Relaxed structures: WSSe

Sheets with different numbers of (0001) layers were taken from layered WSSe, stacked as in the bulk. Indices refer to the conventional cell of the ordered crystal (P-3m1). Each sheet stands free in vacuum, and its atoms and in-plane lattice relaxed.

A sheet of WSSe (P-3m1), 1 layer, relaxed in PBE+D3(BJ) (VASP):
3
Lattice="3.2217 0 0 -1.6108 2.79 0 0 0 16.2615" pbc="T T F"
S 1.611 0.93 6.499
W 0 1.86 8.041
Se 1.611 0.93 9.762

A sheet of WSSe (P-3m1), 2 layers, relaxed in PBE+D3(BJ) (VASP):
6
Lattice="3.2184 0 0 -1.6092 2.7873 0 0 0 22.5588" pbc="T T F"
S 1.609 0.929 6.489
W 0 1.858 8.032
Se 1.609 0.929 9.753
Se 0 1.858 12.806
W 1.609 0.929 14.527
S 0 1.858 16.07

A sheet of WSSe (P-3m1), 4 layers, relaxed in PBE+D3(BJ) (VASP):
12
Lattice="3.2171 0 0 -1.6086 2.7861 0 0 0 35.0282" pbc="T T F"
S 1.609 0.929 6.478
W 0 1.857 8.022
Se 1.609 0.929 9.743
Se 0 1.857 12.793
W 1.609 0.929 14.513
S 0 1.857 16.054
S 1.609 0.929 18.974
W 0 1.857 20.515
Se 1.609 0.929 22.236
Se 0 1.857 25.285
W 1.609 0.929 27.007
S 0 1.857 28.55
